Relaxed structures from a DFT study of H on P's site in InP (F-43m); H relaxed off the site

They can include metastable forms, forms that only their symmetry keeps from distorting, and reference structures, such as a clean host or a free molecule. Many lattices were held, and may come from another functional.

A supercell with the defect (1 H, 32 In and 31 P atoms, charge +2), relaxed in r2SCAN:
64
Lattice="0 11.8937 0 -11.8937 0 0 0 0 11.8937" pbc="T T T"
In -3.006 2.979 0.013
In -8.938 8.864 0.017
In -9.012 3.075 0.09
P -1.484 4.471 1.446
P -4.46 1.482 1.486
H -10.407 2.398 1.486
P -7.436 4.47 1.525
P -10.407 7.394 1.486
P -4.46 7.395 1.486
P -7.403 10.368 1.45
P -1.517 10.368 1.521
In -11.807 3.076 2.886
In -2.972 0.03 2.982
In -5.919 2.979 2.963
In -2.962 5.93 2.989
In -8.887 5.982 3.01
In -11.88 8.864 2.959
In -5.896 8.895 2.99
In -8.617 11.586 3.28
P -1.385 1.519 4.357
P -7.402 1.524 4.49
P -10.368 4.471 4.457
P -4.453 4.455 4.462
P -1.488 7.433 4.46
P -7.406 7.458 4.487
P -10.443 10.368 4.489
P -4.441 10.426 4.46
In -0.01 0.031 5.944
In -2.931 2.97 5.904
In -0.016 5.93 5.934
In -2.977 8.917 5.949
In -8.934 2.979 5.978
In -5.935 5.937 5.962
In -8.907 8.895 6.001
In -5.912 11.887 5.985
P -10.407 1.482 7.432
P -4.46 1.528 7.433
P -7.431 4.455 7.44
P -1.489 4.455 7.425
P -10.407 7.395 7.432
P -4.461 7.439 7.433
P -1.488 10.426 7.413
P -7.433 10.426 7.453
In -8.915 0.031 8.925
In -11.884 2.979 8.891
In -8.909 5.93 8.935
In -2.99 5.938 8.907
In -5.948 8.917 8.921
In -0.017 8.895 8.868
In -3.012 11.887 8.885
In -5.993 2.97 8.965
P -1.518 1.524 10.375
P -10.447 4.471 10.409
P -4.467 4.455 10.404
P -7.433 7.433 10.406
P -1.515 7.458 10.378
P -10.372 10.368 10.376
P -4.48 10.426 10.405
P -7.536 1.519 10.508
In -0.308 11.586 11.589
In -5.953 0.031 11.887
In -5.963 5.93 11.881
In -0.038 5.982 11.86
In -3.029 8.895 11.88

A supercell with the defect (1 H, 108 In and 107 P atoms, charge +2), relaxed in r2SCAN:
216
Lattice="0 17.8406 0 -17.8406 0 0 0 0 17.8406" pbc="T T T"
In -11.883 0.035 -0.001
In -3.016 2.983 0.01
In -14.867 8.926 0
In -8.925 8.913 -0.002
In -14.88 14.803 0.013
In -14.954 3.086 0.086
P -1.486 4.478 1.444
P -10.389 1.486 1.49
P -4.477 1.485 1.483
H -16.355 2.41 1.488
P -13.381 4.477 1.527
P -7.434 4.464 1.487
P -16.354 7.44 1.486
P -10.411 7.427 1.491
P -4.456 7.427 1.481
P -13.374 10.403 1.487
P -7.434 10.395 1.486
P -1.494 10.402 1.487
P -16.354 13.333 1.487
P -10.391 13.363 1.476
P -4.478 13.362 1.499
P -13.352 16.315 1.452
P -1.517 16.313 1.521
P -7.434 16.352 1.487
In -17.755 3.089 2.888
In -2.985 0.034 2.975
In -11.852 2.983 2.961
In -5.957 2.979 2.975
In -14.845 6.004 2.994
In -8.915 5.951 2.975
In -2.973 5.953 2.979
In -11.877 8.931 2.976
In -5.943 8.912 2.974
In 0 8.926 2.973
In -14.852 11.868 2.989
In -8.902 11.887 2.981
In -2.977 11.882 2.979
In -17.829 14.802 2.962
In -11.85 14.82 2.989
In -5.944 14.876 2.977
In -8.907 17.835 2.982
In -14.557 17.533 3.285
P -1.375 1.511 4.348
P -4.449 4.453 4.449
P -13.345 1.524 4.494
P -7.43 1.487 4.463
P -16.311 4.478 4.459
P -10.403 4.466 4.467
P -7.427 7.428 4.463
P -1.483 7.434 4.456
P -13.361 7.463 4.48
P -16.355 10.402 4.467
P -10.394 10.41 4.467
P -4.462 10.401 4.463
P -13.374 13.371 4.467
P -7.424 13.386 4.463
P -1.493 13.376 4.466
P -16.389 16.313 4.49
P -10.402 16.351 4.463
P -4.446 16.367 4.455
In -5.938 0.006 5.949
In -8.91 2.978 5.947
In -2.918 2.975 5.892
In -5.938 5.94 5.947
In -0.006 5.953 5.946
In -2.976 8.916 5.949
In -2.976 14.873 5.949
In -0.002 0.034 5.958
In -14.878 2.983 5.989
In -11.886 5.956 5.955
In -14.864 8.931 5.964
In -8.911 8.916 5.953
In -11.88 11.885 5.962
In -5.944 11.892 5.95
In -0.005 11.882 5.95
In -14.853 14.819 5.993
In -8.909 14.864 5.957
In -11.85 17.829 5.991
P -10.391 1.499 7.449
P -4.422 1.5 7.395
P -13.372 4.466 7.438
P -7.428 4.459 7.433
P -1.476 4.453 7.422
P -16.349 7.427 7.429
P -10.4 7.433 7.441
P -4.459 7.429 7.432
P -13.375 10.41 7.448
P -7.43 10.407 7.436
P -1.489 10.401 7.435
P -10.401 13.383 7.44
P -4.457 13.384 7.431
P -13.378 16.351 7.439
P -7.426 16.361 7.434
P -1.482 16.367 7.419
P -16.35 1.485 7.451
P -16.366 13.362 7.451
In -8.909 -0.002 8.932
In -2.976 0.006 8.911
In -11.892 2.978 8.93
In -5.93 2.971 8.903
In -0.002 2.979 8.93
In -8.915 5.943 8.926
In -2.974 5.94 8.911
In -14.864 5.951 8.926
In -11.888 8.916 8.93
In -5.947 8.917 8.92
In -0.001 8.912 8.916
In -14.86 11.888 8.94
In -8.916 11.89 8.925
In -2.977 11.892 8.917
In -11.884 14.864 8.933
In -5.947 14.865 8.92
In -0.004 14.876 8.917
In -14.859 17.835 8.934
P -13.378 1.487 10.41
P -7.434 1.501 10.407
P -1.49 1.487 10.403
P -16.354 4.464 10.407
P -10.408 4.459 10.413
P -4.46 4.459 10.401
P -13.378 7.428 10.414
P -7.434 7.433 10.407
P -1.49 7.428 10.4
P -16.354 10.395 10.407
P -10.406 10.408 10.412
P -4.463 10.407 10.403
P -13.379 13.387 10.418
P -7.435 13.383 10.408
P -1.49 13.386 10.398
P -16.355 16.352 10.407
P -10.407 16.361 10.415
P -4.461 16.361 10.399
In -11.892 0.007 11.903
In -14.864 2.98 11.883
In -8.938 2.971 11.911
In -2.974 2.978 11.884
In -11.893 5.941 11.903
In -5.953 5.943 11.888
In -0.002 5.951 11.888
In -14.866 8.912 11.898
In -8.922 8.917 11.895
In -2.98 8.916 11.884
In -11.891 11.892 11.898
In -5.952 11.89 11.889
In -0.008 11.887 11.875
In -14.864 14.877 11.898
In -8.922 14.865 11.895
In -2.984 14.864 11.882
In -5.959 17.839 11.882
In -0.009 17.835 11.88
P -16.358 1.486 13.362
P -10.445 1.5 13.418
P -4.476 1.499 13.364
P -13.39 4.453 13.392
P -7.44 4.459 13.381
P -1.495 4.466 13.376
P -16.358 7.427 13.385
P -10.409 7.43 13.382
P -4.468 7.433 13.373
P -13.379 10.402 13.38
P -7.439 10.408 13.379
P -1.493 10.41 13.367
P -16.343 13.363 13.364
P -10.412 13.385 13.385
P -4.467 13.383 13.375
P -13.386 16.369 13.395
P -7.443 16.361 13.38
P -1.49 16.351 13.376
In -17.829 2.984 14.825
In -0.003 8.931 14.85
In -0.016 14.82 14.823
In -3.018 17.828 14.823
In -14.867 0.035 14.855
In -8.93 0.007 14.865
In -11.949 2.975 14.923
In -5.957 2.978 14.865
In -8.93 5.941 14.866
In -14.861 5.953 14.868
In -2.982 5.957 14.859
In -11.891 8.917 14.865
In -5.957 8.916 14.861
In -14.863 11.882 14.864
In -8.924 11.892 14.864
In -2.988 11.885 14.853
In -11.894 14.873 14.867
In -5.959 14.864 14.857
P -1.521 1.525 16.318
P -4.465 4.466 16.345
P -1.506 7.463 16.334
P -16.354 10.403 16.347
P -4.474 10.41 16.348
P -13.376 13.376 16.349
P -1.494 13.371 16.348
P -16.32 16.315 16.325
P -7.437 1.487 16.351
P -16.395 4.477 16.354
P -10.419 4.453 16.364
P -13.385 7.435 16.358
P -7.441 7.428 16.351
P -10.407 10.402 16.352
P -7.444 13.387 16.352
P -10.422 16.369 16.359
P -4.466 16.351 16.351
P -13.492 1.509 16.465
In -0.312 17.533 17.53
In -8.91 2.98 17.838
In -11.895 5.953 17.834
In -5.953 5.951 17.837
In -0.021 6.004 17.818
In -2.99 8.931 17.837
In -11.891 11.883 17.836
In -5.966 11.888 17.833
In -0.016 11.868 17.825
In -3.02 14.819 17.826
In -8.924 14.877 17.837
In -5.961 17.835 17.832

A supercell with the defect (1 H, 32 In and 31 P atoms, charge +2), relaxed in HSE06 with r2SCAN's correction to the forces for the k-mesh:
64
Lattice="0 11.8446 0 -11.8446 0 0 0 0 11.8446" pbc="T T T"
In -2.992 2.965 0.012
In -8.899 8.827 0.016
In -8.965 3.076 0.081
P -1.48 4.455 1.439
P -7.371 10.323 1.446
P -4.441 1.476 1.48
H -10.363 2.405 1.48
P -7.401 4.455 1.52
P -10.363 7.365 1.48
P -4.441 7.367 1.48
P -1.51 10.323 1.514
In -11.765 3.076 2.882
In -11.83 8.827 2.947
In -2.958 0.029 2.968
In -5.893 2.965 2.951
In -2.951 5.908 2.974
In -8.85 5.958 2.997
In -5.87 8.857 2.978
In -8.569 11.527 3.277
P -1.379 1.511 4.34
P -4.433 4.436 4.443
P -10.323 4.455 4.442
P -1.48 7.401 4.441
P -4.421 10.382 4.442
P -7.37 1.515 4.473
P -7.375 7.426 4.468
P -10.397 10.323 4.472
In -0.007 0.029 5.92
In -2.919 2.958 5.88
In -5.91 5.913 5.937
In -0.013 5.908 5.913
In -2.963 8.879 5.924
In -8.895 2.965 5.953
In -8.868 8.857 5.977
In -5.885 11.838 5.961
P -10.363 1.476 7.402
P -4.441 1.521 7.402
P -7.4 4.436 7.41
P -1.482 4.436 7.394
P -10.363 7.367 7.402
P -4.441 7.408 7.402
P -7.401 10.382 7.422
P -1.481 10.382 7.382
In -0.017 8.857 8.831
In -3 11.838 8.846
In -8.878 0.029 8.888
In -11.835 2.965 8.854
In -5.966 2.958 8.927
In -8.872 5.908 8.895
In -2.976 5.913 8.871
In -5.922 8.879 8.884
P -1.512 1.515 10.331
P -1.507 7.426 10.336
P -10.329 10.323 10.332
P -4.448 4.436 10.361
P -10.404 4.455 10.363
P -7.402 7.401 10.363
P -4.461 10.382 10.362
P -7.503 1.511 10.464
In -0.316 11.527 11.531
In -5.927 0.029 11.839
In -5.934 5.908 11.833
In -0.035 5.958 11.811
In -3.016 8.857 11.83

A supercell with the defect (1 H, 32 In and 31 P atoms, charge +2), relaxed in PBEsol with r2SCAN's correction to the forces for the k-mesh:
64
Lattice="0 11.8636 0 -11.8636 0 0 0 0 11.8636" pbc="T T T"
In -3 2.972 0.012
In -8.917 8.84 0.018
In -8.994 3.062 0.095
P -1.482 4.461 1.441
P -7.382 10.34 1.442
P -4.448 1.476 1.482
H -10.382 2.393 1.482
P -7.417 4.459 1.52
P -10.381 7.37 1.482
P -4.45 7.375 1.482
P -1.517 10.338 1.523
In -11.773 3.067 2.873
In -2.964 0.031 2.978
In -5.903 2.971 2.953
In -2.954 5.915 2.982
In -8.861 5.967 3.003
In -11.85 8.838 2.951
In -5.882 8.875 2.981
In -8.593 11.553 3.276
P -1.38 1.52 4.344
P -10.34 4.461 4.446
P -7.381 1.524 4.481
P -4.443 4.443 4.451
P -7.387 7.442 4.477
P -1.485 7.414 4.451
P -10.422 10.338 4.482
P -4.43 10.399 4.45
In -0.013 0.032 5.928
In -2.923 2.962 5.888
In -5.921 5.923 5.946
In -0.017 5.914 5.919
In -2.97 8.894 5.936
In -8.911 2.972 5.964
In -8.886 8.874 5.986
In -5.898 11.858 5.968
P -10.381 1.477 7.413
P -4.449 1.527 7.414
P -7.411 4.444 7.421
P -1.486 4.443 7.408
P -10.381 7.375 7.415
P -4.45 7.42 7.414
P -7.413 10.4 7.433
P -1.485 10.399 7.394
In -0.016 8.875 8.847
In -8.89 0.032 8.902
In -11.852 2.971 8.868
In -5.979 2.961 8.944
In -8.884 5.916 8.913
In -2.981 5.923 8.885
In -5.932 8.897 8.897
In -3.003 11.858 8.862
P -1.516 1.524 10.346
P -10.341 10.341 10.347
P -4.456 4.445 10.376
P -10.419 4.46 10.381
P -7.413 7.417 10.378
P -1.512 7.441 10.351
P -4.468 10.4 10.378
P -7.517 1.517 10.482
In -0.312 11.553 11.558
In -5.948 5.916 11.849
In -0.038 5.966 11.826
In -5.937 0.032 11.854
In -3.021 8.874 11.852
